Relaxed structures: GaAl2PAs2

Biaxial strain was applied to GaAl2PAs2 in the (0001) plane. Positive strain is tensile. Indices refer to the conventional cell of the ordered crystal (P3m1). The atoms and the rest of the lattice relaxed, so that the only stress is the imposed one.

GaAl2PAs2 (P3m1), relaxed in PBEsol+D3 (GPAW):
{"group": "P3m1", "cell": {"a": 3.952, "c": 9.669}, "sites": [["Al", "1a", 0, 0, 0.9937], ["Al", "1b", "1/3", "2/3", 0.6737], ["As", "1b", "1/3", "2/3", 0.4207], ["As", "1c", "2/3", "1/3", 0.0799], ["Ga", "1c", "2/3", "1/3", 0.333], ["P", "1a", 0, 0, 0.7491]]}

GaAl2PAs2 (P3m1), relaxed in HSE06 (VASP):
{"group": "P3m1", "cell": {"a": 3.965, "c": 9.708}, "sites": [["Al", "1a", 0, 0, 0.994], ["Al", "1b", "1/3", "2/3", 0.6731], ["As", "1b", "1/3", "2/3", 0.4201], ["As", "1c", "2/3", "1/3", 0.0802], ["Ga", "1c", "2/3", "1/3", 0.3331], ["P", "1a", 0, 0, 0.7494]]}

GaAl2PAs2 (P3m1), relaxed in ωB97X (VASP):
{"group": "P3m1", "cell": {"a": 3.955, "c": 9.732}, "sites": [["Al", "1a", 0, 0, 0.994], ["Al", "1b", "1/3", "2/3", 0.6728], ["As", "1b", "1/3", "2/3", 0.4199], ["As", "1c", "2/3", "1/3", 0.0806], ["Ga", "1c", "2/3", "1/3", 0.3327], ["P", "1a", 0, 0, 0.75]]}

GaAl2PAs2 (P3m1), -1.2% biaxial strain in the (0001) plane, relaxed in r2SCAN (VASP):
{"group": "P3m1", "cell": {"a": 3.916, "c": 9.758}, "sites": [["Al", "1a", 0, 0, 0.9935], ["Al", "1b", "1/3", "2/3", 0.6722], ["As", "1b", "1/3", "2/3", 0.4207], ["As", "1c", "2/3", "1/3", 0.0813], ["Ga", "1c", "2/3", "1/3", 0.3321], ["P", "1a", 0, 0, 0.7503]]}

GaAl2PAs2 (P3m1), -1.2% biaxial strain in the (0001) plane, relaxed in PBEsol (Quantum ESPRESSO):
{"group": "P3m1", "cell": {"a": 3.915, "c": 9.758}, "sites": [["Al", "1a", 0, 0, 0.993], ["Al", "1b", "1/3", "2/3", 0.6724], ["As", "1b", "1/3", "2/3", 0.4208], ["As", "1c", "2/3", "1/3", 0.0816], ["Ga", "1c", "2/3", "1/3", 0.3322], ["P", "1a", 0, 0, 0.75]]}

GaAl2PAs2 (P3m1), -1.2% biaxial strain in the (0001) plane, relaxed in PBEsol+D3 (GPAW):
{"group": "P3m1", "cell": {"a": 3.905, "c": 9.734}, "sites": [["Al", "1a", 0, 0, 0.9928], ["Al", "1b", "1/3", "2/3", 0.6726], ["As", "1b", "1/3", "2/3", 0.4216], ["As", "1c", "2/3", "1/3", 0.081], ["Ga", "1c", "2/3", "1/3", 0.3319], ["P", "1a", 0, 0, 0.75]]}

GaAl2PAs2 (P3m1), -1.2% biaxial strain in the (0001) plane, relaxed in HSE06 (VASP):
{"group": "P3m1", "cell": {"a": 3.918, "c": 9.765}, "sites": [["Al", "1a", 0, 0, 0.9932], ["Al", "1b", "1/3", "2/3", 0.6722], ["As", "1b", "1/3", "2/3", 0.4209], ["As", "1c", "2/3", "1/3", 0.0813], ["Ga", "1c", "2/3", "1/3", 0.3322], ["P", "1a", 0, 0, 0.7502]]}

GaAl2PAs2 (P3m1), -1.2% biaxial strain in the (0001) plane, relaxed in ωB97X (VASP):
{"group": "P3m1", "cell": {"a": 3.907, "c": 9.787}, "sites": [["Al", "1a", 0, 0, 0.9932], ["Al", "1b", "1/3", "2/3", 0.672], ["As", "1b", "1/3", "2/3", 0.4207], ["As", "1c", "2/3", "1/3", 0.0816], ["Ga", "1c", "2/3", "1/3", 0.3319], ["P", "1a", 0, 0, 0.7506]]}

GaAl2PAs2 (P3m1), +1.2% biaxial strain in the (0001) plane, relaxed in r2SCAN (VASP):
{"group": "P3m1", "cell": {"a": 4.011, "c": 9.648}, "sites": [["Al", "1a", 0, 0, 0.9951], ["Al", "1b", "1/3", "2/3", 0.6738], ["As", "1b", "1/3", "2/3", 0.4192], ["As", "1c", "2/3", "1/3", 0.0793], ["Ga", "1c", "2/3", "1/3", 0.3337], ["P", "1a", 0, 0, 0.7488]]}

GaAl2PAs2 (P3m1), +1.2% biaxial strain in the (0001) plane, relaxed in PBEsol (Quantum ESPRESSO):
{"group": "P3m1", "cell": {"a": 4.01, "c": 9.636}, "sites": [["Al", "1a", 0, 0, 0.9947], ["Al", "1b", "1/3", "2/3", 0.6743], ["As", "1b", "1/3", "2/3", 0.4192], ["As", "1c", "2/3", "1/3", 0.0794], ["Ga", "1c", "2/3", "1/3", 0.334], ["P", "1a", 0, 0, 0.7484]]}

GaAl2PAs2 (P3m1), +1.2% biaxial strain in the (0001) plane, relaxed in PBEsol+D3 (GPAW):
{"group": "P3m1", "cell": {"a": 4.0, "c": 9.605}, "sites": [["Al", "1a", 0, 0, 0.9946], ["Al", "1b", "1/3", "2/3", 0.6747], ["As", "1b", "1/3", "2/3", 0.4198], ["As", "1c", "2/3", "1/3", 0.0788], ["Ga", "1c", "2/3", "1/3", 0.3339], ["P", "1a", 0, 0, 0.7482]]}

GaAl2PAs2 (P3m1), +1.2% biaxial strain in the (0001) plane, relaxed in HSE06 (VASP):
{"group": "P3m1", "cell": {"a": 4.013, "c": 9.653}, "sites": [["Al", "1a", 0, 0, 0.9947], ["Al", "1b", "1/3", "2/3", 0.6739], ["As", "1b", "1/3", "2/3", 0.4194], ["As", "1c", "2/3", "1/3", 0.0792], ["Ga", "1c", "2/3", "1/3", 0.334], ["P", "1a", 0, 0, 0.7487]]}

GaAl2PAs2 (P3m1), +1.2% biaxial strain in the (0001) plane, relaxed in ωB97X (VASP):
{"group": "P3m1", "cell": {"a": 4.002, "c": 9.68}, "sites": [["Al", "1a", 0, 0, 0.9946], ["Al", "1b", "1/3", "2/3", 0.6734], ["As", "1b", "1/3", "2/3", 0.4193], ["As", "1c", "2/3", "1/3", 0.0798], ["Ga", "1c", "2/3", "1/3", 0.3335], ["P", "1a", 0, 0, 0.7493]]}

GaAl2PAs2 (P3m1), +2.4% biaxial strain in the (0001) plane, relaxed in r2SCAN (VASP):
{"group": "P3m1", "cell": {"a": 4.059, "c": 9.596}, "sites": [["Al", "1a", 0, 0, 0.9958], ["Al", "1b", "1/3", "2/3", 0.6745], ["As", "1b", "1/3", "2/3", 0.4186], ["As", "1c", "2/3", "1/3", 0.0784], ["Ga", "1c", "2/3", "1/3", 0.3345], ["P", "1a", 0, 0, 0.7481]]}

GaAl2PAs2 (P3m1), +2.4% biaxial strain in the (0001) plane, relaxed in PBEsol (Quantum ESPRESSO):
{"group": "P3m1", "cell": {"a": 4.058, "c": 9.58}, "sites": [["Al", "1a", 0, 0, 0.9955], ["Al", "1b", "1/3", "2/3", 0.6751], ["As", "1b", "1/3", "2/3", 0.4185], ["As", "1c", "2/3", "1/3", 0.0784], ["Ga", "1c", "2/3", "1/3", 0.3348], ["P", "1a", 0, 0, 0.7476]]}

GaAl2PAs2 (P3m1), +2.4% biaxial strain in the (0001) plane, relaxed in PBEsol+D3 (GPAW):
{"group": "P3m1", "cell": {"a": 4.047, "c": 9.545}, "sites": [["Al", "1a", 0, 0, 0.9955], ["Al", "1b", "1/3", "2/3", 0.6756], ["As", "1b", "1/3", "2/3", 0.419], ["As", "1c", "2/3", "1/3", 0.0777], ["Ga", "1c", "2/3", "1/3", 0.3349], ["P", "1a", 0, 0, 0.7473]]}

GaAl2PAs2 (P3m1), +2.4% biaxial strain in the (0001) plane, relaxed in HSE06 (VASP):
{"group": "P3m1", "cell": {"a": 4.06, "c": 9.601}, "sites": [["Al", "1a", 0, 0, 0.9955], ["Al", "1b", "1/3", "2/3", 0.6747], ["As", "1b", "1/3", "2/3", 0.4187], ["As", "1c", "2/3", "1/3", 0.0783], ["Ga", "1c", "2/3", "1/3", 0.3347], ["P", "1a", 0, 0, 0.7481]]}

GaAl2PAs2 (P3m1), +2.4% biaxial strain in the (0001) plane, relaxed in ωB97X (VASP):
{"group": "P3m1", "cell": {"a": 4.049, "c": 9.631}, "sites": [["Al", "1a", 0, 0, 0.9953], ["Al", "1b", "1/3", "2/3", 0.6741], ["As", "1b", "1/3", "2/3", 0.4187], ["As", "1c", "2/3", "1/3", 0.079], ["Ga", "1c", "2/3", "1/3", 0.3342], ["P", "1a", 0, 0, 0.7487]]}

GaAl2PAs2 (P3m1), +2.4% biaxial strain in the (0001) plane, other dimensions held, relaxed in r2SCAN (VASP):
{"group": "P3m1", "cell": {"a": 4.059, "c": 9.703}, "sites": [["Al", "1a", 0, 0, 0.9953], ["Al", "1b", "1/3", "2/3", 0.674], ["As", "1b", "1/3", "2/3", 0.419], ["As", "1c", "2/3", "1/3", 0.079], ["Ga", "1c", "2/3", "1/3", 0.3339], ["P", "1a", 0, 0, 0.7489]]}

GaAl2PAs2 (P3m1), +2.4% biaxial strain in the (0001) plane, other dimensions held, relaxed in PBEsol (Quantum ESPRESSO):
{"group": "P3m1", "cell": {"a": 4.058, "c": 9.696}, "sites": [["Al", "1a", 0, 0, 0.9949], ["Al", "1b", "1/3", "2/3", 0.6744], ["As", "1b", "1/3", "2/3", 0.419], ["As", "1c", "2/3", "1/3", 0.0791], ["Ga", "1c", "2/3", "1/3", 0.3342], ["P", "1a", 0, 0, 0.7484]]}

GaAl2PAs2 (P3m1), +2.4% biaxial strain in the (0001) plane, other dimensions held, relaxed in PBEsol+D3 (GPAW):
{"group": "P3m1", "cell": {"a": 4.047, "c": 9.669}, "sites": [["Al", "1a", 0, 0, 0.9949], ["Al", "1b", "1/3", "2/3", 0.6747], ["As", "1b", "1/3", "2/3", 0.4195], ["As", "1c", "2/3", "1/3", 0.0785], ["Ga", "1c", "2/3", "1/3", 0.3341], ["P", "1a", 0, 0, 0.7482]]}

GaAl2PAs2 (P3m1), +2.4% biaxial strain in the (0001) plane, other dimensions held, relaxed in HSE06 (VASP):
{"group": "P3m1", "cell": {"a": 4.06, "c": 9.708}, "sites": [["Al", "1a", 0, 0, 0.995], ["Al", "1b", "1/3", "2/3", 0.6741], ["As", "1b", "1/3", "2/3", 0.4192], ["As", "1c", "2/3", "1/3", 0.0789], ["Ga", "1c", "2/3", "1/3", 0.3342], ["P", "1a", 0, 0, 0.7488]]}

GaAl2PAs2 (P3m1), +2.4% biaxial strain in the (0001) plane, other dimensions held, relaxed in ωB97X (VASP):
{"group": "P3m1", "cell": {"a": 4.049, "c": 9.733}, "sites": [["Al", "1a", 0, 0, 0.995], ["Al", "1b", "1/3", "2/3", 0.6737], ["As", "1b", "1/3", "2/3", 0.419], ["As", "1c", "2/3", "1/3", 0.0794], ["Ga", "1c", "2/3", "1/3", 0.3336], ["P", "1a", 0, 0, 0.7494]]}
